Relaxed structures: TaVO5

The amount of N in TaVO5 was varied, by putting it in place of one O atom (next to 1 V) in cells of 28 and 14 atoms. In each cell the atoms and the lattice relaxed.

TaVO5 (P21/m), relaxed in r2SCAN+D3(BJ)-ATM:
{"group": "P2_1/m", "cell": {"a": 3.92, "b": 3.708, "c": 12.349, "beta": 90.13}, "sites": [["O", "2e", 0.0001, 0.75, 0.0663], ["O", "2e", 0.0063, 0.75, 0.7331], ["O", "2e", 0.0093, 0.25, 0.5649], ["O", "2e", 0.4887, 0.25, 0.1119], ["O", "2e", 0.4991, 0.25, 0.4075], ["Ta", "2e", 0.0419, 0.75, 0.8863], ["V", "2e", 0.0973, 0.75, 0.5926]]}

N substituting for O (next to 1 V) in TaVO5 (P21/m), 5% N, spin-polarized, relaxed in r2SCAN:
28
Lattice="-3.9145 3.7333 -0.0016 3.9145 3.7333 0.0016 -0.0051 3.7333 -12.3757" pbc="T T T"
O 0.013 6.539 -11.555
O 0.013 10.261 -11.555
Ta 0.158 4.667 -11.011
O -1.912 8.4 -11.038
Ta 0.158 8.4 -10.973
O 2.017 8.4 -10.92
O 0.14 4.667 -9.082
O -0.037 8.4 -9.097
O -2.002 4.667 -7.379
V 0.305 4.667 -7.321
N 1.967 4.667 -7.341
V 0.313 8.4 -7.341
O -0.005 2.769 -6.963
O -0.005 6.565 -6.963
O -0.014 4.667 -5.393
O -0.066 8.4 -5.348
V -0.383 2.789 -5.051
V -0.383 6.545 -5.051
O -1.965 6.507 -5.036
O 1.949 6.56 -5.035
O -0.017 2.811 -3.297
O -0.017 6.523 -3.297
O -1.984 2.835 -1.366
Ta -0.136 2.807 -1.415
O 1.931 2.765 -1.365
Ta -0.136 6.526 -1.415
O -0.026 0.933 -0.82
O 0.051 4.667 -0.829

N substituting for O (next to 1 V) in TaVO5 (P21/m), 5% N, spin-polarized, relaxed in PBE:
28
Lattice="-3.9575 3.7605 -0.003 3.9575 3.7605 0.003 -0.0095 3.7605 -12.4901" pbc="T T T"
O 0.006 6.586 -11.659
O 0.006 10.337 -11.659
Ta 0.16 4.701 -11.108
O -1.943 8.461 -11.132
Ta 0.162 8.461 -11.076
O 2.029 8.461 -11.016
O 0.142 4.701 -9.174
O -0.046 8.461 -9.19
O -2.046 4.701 -7.471
V 0.327 4.701 -7.385
N 1.981 4.701 -7.424
V 0.303 8.461 -7.413
O -0.004 2.79 -7.023
O -0.004 6.611 -7.023
O -0.005 4.701 -5.439
O -0.078 8.461 -5.399
V -0.384 2.81 -5.092
O -1.978 6.542 -5.067
V -0.384 6.591 -5.092
O 1.98 6.62 -5.064
O -0.016 2.826 -3.324
O -0.016 6.575 -3.324
O -2.002 2.846 -1.391
Ta -0.151 2.826 -1.43
O 1.955 2.795 -1.388
Ta -0.151 6.576 -1.43
O -0.016 0.94 -0.83
O 0.043 4.701 -0.839

N substituting for O (next to 1 V) in TaVO5 (P21/m), 5% N, spin-polarized, relaxed in r2SCAN+D3(BJ)-ATM:
28
Lattice="-3.9047 3.7274 -0.0012 3.9047 3.7274 0.0012 -0.0038 3.7274 -12.3637" pbc="T T T"
O 0.013 6.528 -11.544
O 0.013 10.245 -11.544
Ta 0.149 4.659 -10.999
O -1.907 8.387 -11.028
Ta 0.149 8.387 -10.96
O 2.012 8.387 -10.9
O 0.144 4.659 -9.072
O -0.042 8.387 -9.086
O -1.991 4.659 -7.375
V 0.306 4.659 -7.314
N 1.967 4.659 -7.331
V 0.314 8.387 -7.333
O -0.004 2.765 -6.958
O -0.004 6.553 -6.958
O -0.014 4.659 -5.386
O -0.064 8.387 -5.343
V -0.382 2.785 -5.047
O -1.964 6.497 -5.033
V -0.382 6.534 -5.047
O 1.94 6.549 -5.031
O -0.016 2.806 -3.296
O -0.016 6.512 -3.296
O -1.978 2.839 -1.366
Ta -0.126 2.803 -1.416
O 1.927 2.752 -1.365
Ta -0.126 6.516 -1.416
O -0.033 0.932 -0.819
O 0.061 4.659 -0.827
